Computed properties of VCrB2 (P-1)

This crystal was derived from CrB (Cmcm) by making a 2 + 2 superlattice of Cr and V (001) planes, then rearranging the V and Cr atoms into a pattern of space group P-1.

VASP relaxed the cell in r2SCAN, with PBE PAW potentials (B, V_sv, Cr), a 520 eV cutoff, Gaussian smearing of 0.1 eV. A copy was also relaxed with PBEsol (VASP) and the machine-learned potential SevenNet-0.

Computing times, on virtual CPUs of a shared Intel Xeon server
Method | k-points | One run
r2SCAN (VASP) | 8×6×5 | not given
r2SCAN (GPAW) | 8×6×5 | 13 min on 8 CPUs
PBEsol (VASP) | 8×6×5 | not given
SevenNet-0 | n/a | under 1 s on 1 CPU
One run is the wall time to compute the 16-atom cell from scratch, at fixed geometry with those k-points, plus any analysis of its bands, orbitals and charges, which differs between methods.

The properties listed below are for a state with no moment on Cr. The density of states is a broadened average over interpolated bands, and can be 20% or more from the value at the Fermi level itself.

The crystal is triclinic (P-1). Its primitive cell in POSCAR format:
VCrB2
1.0
-4.2158 0.0168 -0.0036
-2.0721 5.5752 0.0019
1.0413 -2.7876 -5.8575
B V Cr
8 4 4
Direct
0.1218 0.16 0.8782
0.1282 0.6544 0.8764
0.1223 0.9068 0.3769
0.1284 0.408 0.3771
0.8725 0.0965 0.627
0.8663 0.5953 0.6268
0.873 0.8432 0.1257
0.8666 0.3488 0.1275
0.6997 0.0145 0.8788
0.6971 0.7622 0.3758
0.2976 0.241 0.628
0.2951 0.9887 0.1251
0.7082 0.5108 0.8738
0.7103 0.2619 0.3784
0.2844 0.7413 0.6254
0.2866 0.4924 0.1301

Method | Formation energy (eV/atom) | Volume per atom (Å³) | Bulk modulus (GPa) | Density of states within 0.4 eV of E_F (states/eV per atom)
r2SCAN | −0.652 | 8.59 | n/a | 0.49
PBEsol | −0.743 | 8.48 | n/a | 0.53
SevenNet-0 | −0.750 | 8.75 | 287 | n/a

It has no band gap in r2SCAN, and the states at the Fermi level are mainly Cr d and V d.

At 0 K, SevenNet-0 finds no imaginary vibration in a supercell of 32 atoms. In r2SCAN another ordering, of space group Pm, lies 2 meV/atom lower.